Ba4Si3GeO12 (P1)

Ba4Si3GeO12 was modelled from BaGeO3 (C2/m; itself made from BaPbO3 by substitution) by relaxing it anew from a structure of space group P212121, then replacing 75% of the Ge by Si in an ordered pattern.

We optimised the atoms and lattice with plane-wave PBEsol in Quantum ESPRESSO. We then ran the hybrid r2SCAN0 (VASP) on the result. For comparison we relaxed it with the machine-learned potential MACE-MPA-0.

Computing times, on virtual CPUs of a shared Intel Xeon server
Method | k-points | One run
PBEsol (Quantum ESPRESSO) | 5×4×2 | 2.3 min on 16 CPUs
r2SCAN (VASP) | 5×4×2 | not given
r2SCAN0 (VASP) | 3×2×1 | not given
MACE-MPA-0 | n/a | under 1 s on 1 CPU
One run is the wall time to compute the 20-atom cell from scratch, at fixed geometry with those k-points, plus any analysis of its bands, orbitals and charges, which differs between methods.

The crystal is triclinic (P1). Its primitive cell in extended XYZ format, in Å:
20
Lattice="4.5647 -0.0036 0.0069 -0.0044 5.6108 0.0068 0.0193 0.0154 12.5519" pbc="T T T"
O 3.461 3.275 11.315
O 1.192 5.004 1.089
O 1.101 0.468 7.469
O 3.371 2.356 5.159
O 3.449 0.657 10.439
O 1.155 2.17 2.235
O 1.111 3.464 8.379
O 3.406 4.944 4.181
O 1.456 4.066 5.737
O 3.737 4.404 6.845
O 3.228 1.258 0.565
O 0.877 1.653 11.868
Si 3.787 1.726 11.59
Si 0.801 4.519 7.211
Si 3.086 3.925 5.381
Ge 1.457 1.093 0.923
Ba 1.237 4.575 10.758
Ba 3.521 3.814 1.814
Ba 3.324 1.795 8.096
Ba 1.038 1.06 4.599

At 0 K, MACE-MPA-0 finds no imaginary vibration in a supercell of 80 atoms.

Property | Method and value
Band gap (eV) | PBEsol gives 4.17, r2SCAN0 gives 7.07
Formation energy (eV/atom) | PBEsol gives −2.861, MACE-MPA-0 gives −2.952
Volume per atom (Å³) | PBEsol gives 16.07, MACE-MPA-0 gives 17.06
Bulk modulus (GPa) | MACE-MPA-0 gives 52

In PBEsol the gap is indirect; the valence edge is mainly O p; the conduction edge is mainly O s and O p.